Relaxed structures: TiSiO4

In TiSiO4, every Ti atom was replaced by Ge, Zr, Sn or Hf. Each began in the structure of TiSiO4, and the atoms and the lattice relaxed within its symmetry.

TiSiO4 (P2), relaxed in PBEsol (GPAW):
{"group": "P2", "cell": {"a": 5.792, "b": 5.313, "c": 9.206, "beta": 90.14}, "sites": [["O", "2e", 0.0079, 0.429, 0.6904], ["O", "2e", 0.0789, 0.9546, 0.2277], ["O", "2e", 0.2912, 0.8526, 0.5612], ["O", "2e", 0.2979, 0.3342, 0.0987], ["O", "2e", 0.3435, 0.7158, 0.869], ["O", "2e", 0.4022, 0.2163, 0.3714], ["Si", "1d", 0.5, 0.0321, 0.5], ["Si", "2e", 0.1918, 0.2338, 0.2526], ["Ti", "1c", 0.5, 0.5278, 0], ["Ti", "2e", 0.1417, 0.7338, 0.72]]}

GeSiO4 (P2), relaxed in PBEsol (GPAW):
{"group": "P2", "cell": {"a": 5.558, "b": 4.952, "c": 8.646, "beta": 90.04}, "sites": [["Ge", "1c", 0.5, 0.4536, 0], ["Ge", "2e", 0.1538, 0.2719, 0.278], ["O", "2e", 0.0513, 0.6047, 0.3059], ["O", "2e", 0.0932, 0.0859, 0.7915], ["O", "2e", 0.2623, 0.6569, 0.9327], ["O", "2e", 0.268, 0.1482, 0.4542], ["O", "2e", 0.3939, 0.2382, 0.1463], ["O", "2e", 0.4085, 0.765, 0.6429], ["Si", "1d", 0.5, 0.9575, 0.5], ["Si", "2e", 0.1801, 0.7737, 0.7638]]}

ZrSiO4 (P2), relaxed in PBEsol (GPAW):
{"group": "P2", "cell": {"a": 5.611, "b": 5.785, "c": 9.43, "beta": 99.35}, "sites": [["O", "2e", 0.024, 0.0306, 0.2297], ["O", "2e", 0.0969, 0.4724, 0.3147], ["O", "2e", 0.2533, 0.8389, 0.5091], ["O", "2e", 0.2827, 0.3106, 0.0903], ["O", "2e", 0.3443, 0.6859, 0.8396], ["O", "2e", 0.4575, 0.1575, 0.3557], ["Si", "1d", 0.5, 0.9944, 0.5], ["Si", "2e", 0.2125, 0.2469, 0.2465], ["Zr", "1c", 0.5, 0.5012, 0], ["Zr", "2e", 0.0883, 0.7594, 0.6839]]}

HfSiO4 (P2), relaxed in PBEsol (GPAW):
{"group": "P2", "cell": {"a": 5.593, "b": 5.796, "c": 9.386, "beta": 99.71}, "sites": [["Hf", "1c", 0.5, 0.4999, 0], ["Hf", "2e", 0.0849, 0.7608, 0.6828], ["O", "2e", 0.0183, 0.035, 0.2286], ["O", "2e", 0.1021, 0.4747, 0.3141], ["O", "2e", 0.2511, 0.8378, 0.5081], ["O", "2e", 0.2794, 0.3078, 0.0873], ["O", "2e", 0.3472, 0.6856, 0.8379], ["O", "2e", 0.4571, 0.1542, 0.3546], ["Si", "1d", 0.5, 0.9933, 0.5], ["Si", "2e", 0.2111, 0.2474, 0.2446]]}

SnSiO4 (P2), held on the lattice of TiSiO4, relaxed in PBEsol (GPAW):
{"group": "P2", "cell": {"a": 5.792, "b": 5.313, "c": 9.206, "beta": 90.13}, "sites": [["O", "2e", 0.0072, 0.3877, 0.6742], ["O", "2e", 0.1237, 0.935, 0.2202], ["O", "2e", 0.2704, 0.3474, 0.0946], ["O", "2e", 0.2713, 0.8553, 0.5323], ["O", "2e", 0.3586, 0.7639, 0.8549], ["O", "2e", 0.4316, 0.2162, 0.3619], ["Si", "1d", 0.5, 0.0328, 0.5], ["Si", "2e", 0.2055, 0.2249, 0.2515], ["Sn", "1c", 0.5, 0.5542, 0], ["Sn", "2e", 0.1235, 0.7262, 0.7073]]}
